Ti2Ni2GeSi (P21/m)

The starting structure is that of TiNiSi (Pnma), with 1/2 of the Si replaced by Ge in one ordered arrangement.

Method
VASP relaxed the cell in PBE, with PBE PAW potentials (Si, Ti_sv, Ni, Ge_d), a 500 eV cutoff, Gaussian smearing of 0.1 eV. A copy was also relaxed with the machine-learned potential PET-OMat-S and r2SCAN (VASP).

Computing times, on virtual CPUs of a shared server
Method | k-points | One run
PBE (VASP) | 6×9×5 | 2.2 min on 6 CPUs
r2SCAN (VASP) | 6×9×5 | 2.6 min on 12 CPUs
PET-OMat-S | n/a | under 1 s on 1 CPU
One run is the wall time to compute the 12-atom cell from scratch, at fixed geometry with those k-points, plus any analysis of its bands, orbitals and charges, which differs between methods.

The density of states is a broadened average over interpolated bands, and can be 20% or more from the value at the Fermi level itself. The properties listed below are for a state with no moment on Ni. A review of the runs doubts the density of states, as the average over energy may be far from the value at the Fermi level itself, and can even change the other way.

Structure
The crystal is monoclinic (P21/m). Its primitive cell in extended XYZ format, in Å:
12
Lattice="6.213 0 -0.0287 0 3.7045 0 -0.0327 0 7.1088" pbc="T T T"
Si 4.569 2.778 0.826
Si 1.611 0.926 6.254
Ti 6.053 2.778 5.803
Ti 0.127 0.926 1.277
Ti 2.914 2.778 4.872
Ti 3.267 0.926 2.208
Ni 5.307 2.778 3.05
Ni 0.874 0.926 4.03
Ni 2.251 2.778 0.372
Ni 3.929 0.926 6.708
Ge 1.481 2.778 2.666
Ge 4.699 0.926 4.414

Stability
At 0 K, PET-OMat-S finds no imaginary vibration in a supercell of 48 atoms.

Properties
Property | Method and value
Formation energy (eV/atom) | PBE gives −0.762, PET-OMat-S gives −0.742
Volume per atom (Å³) | PBE gives 13.63, PET-OMat-S gives 13.58, r2SCAN gives 13.36
Bulk modulus (GPa) | PET-OMat-S gives 160
Density of states within 0.4 eV of E_F (states/eV per atom) | PBE gives 0.57, r2SCAN gives 0.49

It has no band gap in PBE, and the states at the Fermi level are mainly Ti d and Ni d.